Relaxed structures: SrSiO3

Films of SrSiO3 with (010) faces were cut to different thicknesses. Each has the bulk's composition, and bare surfaces. Indices refer to the conventional cell of the ordered crystal (Pna21). The in-plane lattice was held at the bulk's, and all atoms relaxed.

SrSiO3 (Pna21), relaxed in PBEsol:
{"group": "Pna2_1", "cell": {"a": 6.438, "b": 11.259, "c": 4.672}, "sites": [["O", "4a", 0.0815, 0.5028, 0.4], ["O", "4a", 0.1638, 0.0537, 0.4851], ["O", "4a", 0.2095, 0.3312, 0.0329], ["Si", "4a", 0.1416, 0.4679, 0.0626], ["Sr", "4a", 0.0902, 0.1321, 0.9974]]}

SrSiO3 (Pna21), relaxed in r2SCAN:
{"group": "Pna2_1", "cell": {"a": 6.444, "b": 11.326, "c": 4.689}, "sites": [["O", "4a", 0.0793, 0.5029, 0.3968], ["O", "4a", 0.1659, 0.0527, 0.4853], ["O", "4a", 0.2067, 0.3327, 0.035], ["Si", "4a", 0.1404, 0.4682, 0.0632], ["Sr", "4a", 0.0908, 0.1325, 0.9977]]}

SrSiO3 (Pna21), relaxed in r2SCAN+D3(BJ)-ATM:
{"group": "Pna2_1", "cell": {"a": 6.428, "b": 11.302, "c": 4.667}, "sites": [["O", "4a", 0.0806, 0.502, 0.3997], ["O", "4a", 0.1658, 0.0533, 0.4854], ["O", "4a", 0.2066, 0.3327, 0.0327], ["Si", "4a", 0.1405, 0.4683, 0.0635], ["Sr", "4a", 0.0904, 0.1328, 0.9967]]}

The (010) surface of SrSiO3 (Pna21), 5.6 Å film, relaxed in HSE06:
10
Lattice="4.7042 0 0 0 6.4661 0 0 0 16.8008" pbc="T T F"
O 4.44 4.978 6.56
Sr 0.03 2.691 6.977
O 2.447 2.153 7.744
Si 4.409 5.539 8.036
O 0.538 0.481 8.252
O 2.89 5.985 8.549
Si 2.057 0.927 8.765
O 0.094 4.313 9.057
Sr 2.382 3.775 9.824
O 2.088 1.488 10.241

The (010) surface of SrSiO3 (Pna21), 5.6 Å film, relaxed in PBEsol:
10
Lattice="4.6724 0 0 0 6.4377 0 0 0 16.8008" pbc="T T F"
O 4.445 4.96 6.538
Sr 0.035 2.683 6.985
O 2.427 2.165 7.747
Si 4.379 5.51 8.026
O 0.498 0.51 8.282
O 2.834 5.928 8.519
Si 2.043 0.927 8.775
O 0.091 4.273 9.054
Sr 2.372 3.755 9.816
O 2.108 1.478 10.262

The (010) surface of SrSiO3 (Pna21), 5.6 Å film, relaxed in r2SCAN:
10
Lattice="4.6889 0 0 0 6.4443 0 0 0 16.8008" pbc="T T F"
O 4.452 4.981 6.548
Sr 0.034 2.677 6.963
O 2.434 2.151 7.749
Si 4.392 5.523 8.031
O 0.513 0.496 8.282
O 2.857 5.948 8.519
Si 2.048 0.922 8.77
O 0.09 4.294 9.052
Sr 2.379 3.767 9.838
O 2.107 1.464 10.253

The (010) surface of SrSiO3 (Pna21), 5.6 Å film, relaxed in r2SCAN+D3(BJ)-ATM:
10
Lattice="4.667 0 0 0 6.4277 0 0 0 16.8008" pbc="T T F"
O 4.439 4.975 6.543
Sr 0.038 2.67 6.957
O 2.424 2.148 7.753
Si 4.37 5.509 8.028
O 0.498 0.504 8.29
O 2.832 5.924 8.511
Si 2.037 0.919 8.773
O 0.091 4.28 9.048
Sr 2.372 3.757 9.844
O 2.106 1.453 10.258

The (010) surface of SrSiO3 (Pna21), 11.3 Å film, relaxed in HSE06:
20
Lattice="4.7042 0 0 0 6.4661 0 0 0 22.4305" pbc="T T F"
O 4.48 5.016 6.532
Sr 0.022 2.72 6.998
O 2.431 2.144 7.754
Si 4.409 5.536 8.019
O 0.515 0.489 8.308
O 2.875 5.971 8.502
Si 2.06 0.909 8.736
O 0.077 4.302 9.021
Sr 2.357 3.848 9.924
O 2.15 1.395 10.258
O 2.15 4.628 12.173
Sr 2.357 0.615 12.506
O 0.077 1.069 13.409
Si 2.06 4.142 13.694
O 2.875 2.738 13.928
O 0.515 3.722 14.122
Si 4.409 2.303 14.412
O 2.431 5.378 14.676
Sr 0.022 5.953 15.433
O 4.48 1.783 15.899

The (010) surface of SrSiO3 (Pna21), 11.3 Å film, relaxed in PBEsol:
20
Lattice="4.6724 0 0 0 6.4377 0 0 0 22.4305" pbc="T T F"
O 4.479 4.995 6.521
Sr 0.029 2.709 7.008
O 2.415 2.153 7.756
Si 4.379 5.507 8.018
O 0.476 0.516 8.339
O 2.821 5.916 8.484
Si 2.045 0.91 8.747
O 0.075 4.263 9.029
Sr 2.35 3.827 9.919
O 2.162 1.392 10.276
O 2.162 4.611 12.154
Sr 2.35 0.609 12.511
O 0.075 1.045 13.402
Si 2.045 4.129 13.684
O 2.821 2.697 13.946
O 0.476 3.735 14.091
Si 4.379 2.288 14.412
O 2.415 5.372 14.674
Sr 0.029 5.928 15.422
O 4.479 1.776 15.91

The (010) surface of SrSiO3 (Pna21), 11.3 Å film, relaxed in r2SCAN:
20
Lattice="4.6889 0 0 0 6.4443 0 0 0 22.4305" pbc="T T F"
O 4.485 5.017 6.51
Sr 0.028 2.704 6.971
O 2.423 2.142 7.748
Si 4.392 5.52 8.004
O 0.493 0.503 8.319
O 2.845 5.938 8.467
Si 2.049 0.904 8.729
O 0.075 4.283 9.006
Sr 2.358 3.834 9.916
O 2.158 1.376 10.255
O 2.158 4.598 12.175
Sr 2.358 0.612 12.515
O 0.075 1.061 13.424
Si 2.049 4.126 13.701
O 2.845 2.715 13.963
O 0.493 3.725 14.111
Si 4.392 2.298 14.426
O 2.423 5.364 14.683
Sr 0.028 5.926 15.46
O 4.485 1.795 15.92

The (010) surface of SrSiO3 (Pna21), 11.3 Å film, relaxed in r2SCAN+D3(BJ)-ATM:
20
Lattice="4.667 0 0 0 6.4277 0 0 0 22.4305" pbc="T T F"
O 4.473 5.011 6.512
Sr 0.031 2.697 6.968
O 2.412 2.137 7.749
Si 4.37 5.506 8.008
O 0.478 0.51 8.335
O 2.82 5.913 8.463
Si 2.038 0.902 8.734
O 0.076 4.269 9.008
Sr 2.352 3.822 9.92
O 2.158 1.371 10.258
O 2.158 4.585 12.172
Sr 2.352 0.608 12.51
O 0.076 1.056 13.422
Si 2.038 4.115 13.697
O 2.82 2.7 13.967
O 0.478 3.724 14.096
Si 4.37 2.292 14.423
O 2.412 5.351 14.682
Sr 0.031 5.911 15.462
O 4.473 1.798 15.918

The (010) surface of SrSiO3 (Pna21), 16.9 Å film, relaxed in HSE06:
30
Lattice="4.7042 0 0 0 6.4661 0 0 0 28.0601" pbc="T T F"
O 4.489 4.976 6.524
Sr 0.035 2.68 6.993
O 2.445 2.106 7.758
Si 4.422 5.497 8.011
O 0.528 0.449 8.301
O 2.889 5.933 8.499
Si 2.071 0.868 8.737
O 0.091 4.261 9.011
Sr 2.373 3.806 9.909
O 2.155 1.35 10.26
O 2.158 4.588 12.15
Sr 2.326 0.585 12.525
O 0.04 1.077 13.421
Si 2.034 4.145 13.679
O 2.83 2.733 13.98
O 0.478 3.733 14.081
Si 4.387 2.321 14.381
O 2.392 5.389 14.64
Sr 4.678 5.881 15.536
O 4.51 1.878 15.911
O 4.507 5.116 17.8
Sr 0.021 2.66 18.151
O 2.443 2.205 19.049
Si 4.423 5.598 19.323
O 0.537 0.534 19.561
O 2.88 6.017 19.76
Si 2.069 0.969 20.049
O 0.093 4.36 20.302
Sr 2.388 3.786 21.067
O 2.137 1.49 21.536

The (010) surface of SrSiO3 (Pna21), 16.9 Å film, relaxed in PBEsol:
30
Lattice="4.6724 0 0 0 6.4377 0 0 0 28.0601" pbc="T T F"
O 4.484 4.96 6.519
Sr 0.037 2.673 7.01
O 2.424 2.119 7.765
Si 4.387 5.472 8.016
O 0.485 0.48 8.339
O 2.829 5.881 8.484
Si 2.052 0.873 8.753
O 0.084 4.227 9.025
Sr 2.36 3.79 9.911
O 2.165 1.351 10.285
O 2.172 4.574 12.139
Sr 2.33 0.581 12.533
O 0.053 1.055 13.415
Si 2.029 4.132 13.676
O 2.788 2.693 13.998
O 0.451 3.744 14.063
Si 4.365 2.305 14.384
O 2.389 5.383 14.645
Sr 4.667 5.856 15.527
O 4.508 1.864 15.922
O 4.501 5.087 17.776
Sr 0.024 2.648 18.15
O 2.42 2.211 19.036
Si 4.388 5.565 19.307
O 0.493 0.557 19.576
O 2.821 5.958 19.721
Si 2.051 0.966 20.044
O 0.088 4.319 20.295
Sr 2.373 3.765 21.05
O 2.148 1.478 21.542

The (010) surface of SrSiO3 (Pna21), 16.9 Å film, relaxed in r2SCAN:
30
Lattice="4.6889 0 0 0 6.4443 0 0 0 28.0601" pbc="T T F"
O 4.492 4.981 6.493
Sr 0.038 2.667 6.956
O 2.433 2.107 7.739
Si 4.401 5.484 7.987
O 0.503 0.466 8.303
O 2.855 5.902 8.452
Si 2.058 0.866 8.719
O 0.086 4.246 8.987
Sr 2.37 3.796 9.891
O 2.163 1.335 10.246
O 2.168 4.56 12.143
Sr 2.334 0.585 12.52
O 0.048 1.07 13.422
Si 2.03 4.129 13.676
O 2.809 2.711 13.998
O 0.464 3.734 14.062
Si 4.375 2.315 14.384
O 2.393 5.374 14.638
Sr 4.679 5.859 15.541
O 4.513 1.885 15.917
O 4.507 5.11 17.814
Sr 0.025 2.648 18.169
O 2.43 2.198 19.073
Si 4.402 5.578 19.341
O 0.511 0.542 19.608
O 2.847 5.978 19.758
Si 2.057 0.96 20.074
O 0.088 4.338 20.321
Sr 2.382 3.777 21.104
O 2.147 1.463 21.567

The (010) surface of SrSiO3 (Pna21), 16.9 Å film, relaxed in r2SCAN+D3(BJ)-ATM:
30
Lattice="4.667 0 0 0 6.4277 0 0 0 28.0601" pbc="T T F"
O 4.485 4.973 6.5
Sr 0.046 2.658 6.959
O 2.427 2.099 7.746
Si 4.384 5.468 7.996
O 0.493 0.471 8.323
O 2.835 5.876 8.454
Si 2.051 0.862 8.728
O 0.091 4.23 8.995
Sr 2.369 3.782 9.902
O 2.165 1.328 10.254
O 2.161 4.546 12.147
Sr 2.317 0.581 12.521
O 0.037 1.067 13.418
Si 2.009 4.118 13.679
O 2.772 2.695 14.01
O 0.439 3.733 14.05
Si 4.343 2.31 14.382
O 2.37 5.361 14.642
Sr 4.651 5.846 15.54
O 4.494 1.882 15.913
O 4.499 5.099 17.806
Sr 0.036 2.646 18.158
O 2.425 2.198 19.066
Si 4.385 5.566 19.332
O 0.502 0.552 19.606
O 2.826 5.957 19.738
Si 2.051 0.96 20.064
O 0.094 4.329 20.314
Sr 2.38 3.77 21.101
O 2.151 1.455 21.56

The (010) surface of SrSiO3 (Pna21), 22.5 Å film, relaxed in HSE06:
40
Lattice="4.7042 0 0 0 6.4661 0 0 0 33.6898" pbc="T T F"
O 4.491 4.996 6.518
Sr 0.036 2.699 6.987
O 2.445 2.125 7.752
Si 4.422 5.516 8.005
O 0.529 0.468 8.296
O 2.889 5.951 8.491
Si 2.072 0.887 8.731
O 0.091 4.28 9.005
Sr 2.373 3.825 9.902
O 2.158 1.369 10.254
O 2.165 4.607 12.142
Sr 2.339 0.606 12.519
O 0.054 1.098 13.422
Si 2.046 4.165 13.672
O 2.843 2.754 13.973
O 0.491 3.754 14.078
Si 4.398 2.343 14.382
O 2.406 5.412 14.629
Sr 4.693 5.903 15.521
O 4.515 1.903 15.913
O 4.515 5.136 17.777
Sr 4.693 2.67 18.169
O 2.406 2.179 19.061
Si 4.398 5.576 19.308
O 0.491 0.52 19.611
O 2.843 5.987 19.717
Si 2.046 0.932 20.018
O 0.054 4.331 20.267
Sr 2.339 3.839 21.17
O 2.165 1.374 21.548
O 2.158 4.602 23.435
Sr 2.373 0.592 23.788
O 0.091 1.047 24.685
Si 2.072 4.12 24.959
O 2.889 2.718 25.199
O 0.529 3.701 25.394
Si 4.422 2.283 25.685
O 2.445 5.358 25.938
Sr 0.036 5.932 26.703
O 4.491 1.763 27.172

The (010) surface of SrSiO3 (Pna21), 22.5 Å film, relaxed in PBEsol:
40
Lattice="4.6724 0 0 0 6.4377 0 0 0 33.6898" pbc="T T F"
O 4.488 4.975 6.519
Sr 0.04 2.688 7.01
O 2.427 2.134 7.765
Si 4.39 5.487 8.016
O 0.488 0.495 8.34
O 2.833 5.897 8.485
Si 2.055 0.888 8.754
O 0.087 4.242 9.025
Sr 2.363 3.806 9.911
O 2.169 1.367 10.285
O 2.175 4.592 12.137
Sr 2.336 0.602 12.535
O 0.058 1.076 13.422
Si 2.033 4.152 13.675
O 2.792 2.714 13.999
O 0.456 3.765 14.064
Si 4.369 2.327 14.39
O 2.394 5.405 14.641
Sr 0.001 5.878 15.519
O 4.509 1.889 15.929
O 4.509 5.108 17.761
Sr 0.001 2.659 18.171
O 2.394 2.186 19.048
Si 4.369 5.546 19.299
O 0.456 0.546 19.626
O 2.792 5.933 19.691
Si 2.033 0.933 20.015
O 0.058 4.295 20.268
Sr 2.336 3.82 21.155
O 2.175 1.373 21.552
O 2.169 4.586 23.405
Sr 2.363 0.587 23.779
O 0.087 1.023 24.665
Si 2.055 4.107 24.936
O 2.833 2.678 25.205
O 0.488 3.714 25.35
Si 4.39 2.269 25.673
O 2.427 5.353 25.924
Sr 0.04 5.907 26.68
O 4.488 1.756 27.171

The (010) surface of SrSiO3 (Pna21), 22.5 Å film, relaxed in r2SCAN:
40
Lattice="4.6889 0 0 0 6.4443 0 0 0 33.6898" pbc="T T F"
O 4.493 4.998 6.476
Sr 0.039 2.684 6.94
O 2.434 2.123 7.723
Si 4.403 5.501 7.97
O 0.504 0.482 8.287
O 2.857 5.918 8.435
Si 2.059 0.883 8.703
O 0.087 4.262 8.97
Sr 2.371 3.813 9.874
O 2.165 1.351 10.23
O 2.173 4.578 12.126
Sr 2.342 0.605 12.504
O 0.057 1.091 13.412
Si 2.038 4.148 13.659
O 2.817 2.731 13.982
O 0.473 3.754 14.048
Si 4.382 2.337 14.373
O 2.402 5.396 14.617
Sr 0 5.88 15.516
O 4.516 1.908 15.907
O 4.516 5.13 17.782
Sr 0 2.658 18.173
O 2.402 2.174 19.072
Si 4.382 5.559 19.317
O 0.473 0.531 19.642
O 2.817 5.953 19.708
Si 2.038 0.926 20.031
O 0.057 4.313 20.277
Sr 2.342 3.828 21.185
O 2.173 1.356 21.564
O 2.165 4.573 23.46
Sr 2.371 0.591 23.815
O 0.087 1.04 24.72
Si 2.059 4.105 24.987
O 2.857 2.696 25.255
O 0.504 3.704 25.403
Si 4.403 2.278 25.72
O 2.434 5.345 25.967
Sr 0.039 5.906 26.75
O 4.493 1.776 27.214

The (010) surface of SrSiO3 (Pna21), 22.5 Å film, relaxed in r2SCAN+D3(BJ)-ATM:
40
Lattice="4.667 0 0 0 6.4277 0 0 0 33.6898" pbc="T T F"
O 4.488 4.991 6.49
Sr 0.049 2.676 6.948
O 2.43 2.117 7.735
Si 4.387 5.486 7.985
O 0.495 0.489 8.313
O 2.838 5.894 8.443
Si 2.054 0.88 8.718
O 0.094 4.248 8.984
Sr 2.371 3.801 9.891
O 2.169 1.347 10.244
O 2.168 4.565 12.135
Sr 2.33 0.602 12.511
O 0.05 1.088 13.413
Si 2.021 4.138 13.667
O 2.784 2.716 13.999
O 0.451 3.753 14.043
Si 4.354 2.331 14.376
O 2.384 5.383 14.628
Sr 4.665 5.867 15.522
O 4.499 1.905 15.909
O 4.499 5.119 17.781
Sr 4.665 2.654 18.167
O 2.384 2.169 19.062
Si 4.354 5.545 19.314
O 0.451 0.539 19.647
O 2.784 5.93 19.691
Si 2.021 0.924 20.023
O 0.05 4.301 20.277
Sr 2.33 3.816 21.179
O 2.168 1.351 21.555
O 2.169 4.561 23.446
Sr 2.371 0.587 23.799
O 0.094 1.034 24.706
Si 2.054 4.094 24.972
O 2.838 2.68 25.247
O 0.495 3.703 25.377
Si 4.387 2.272 25.705
O 2.43 5.331 25.955
Sr 0.049 5.89 26.741
O 4.488 1.778 27.2
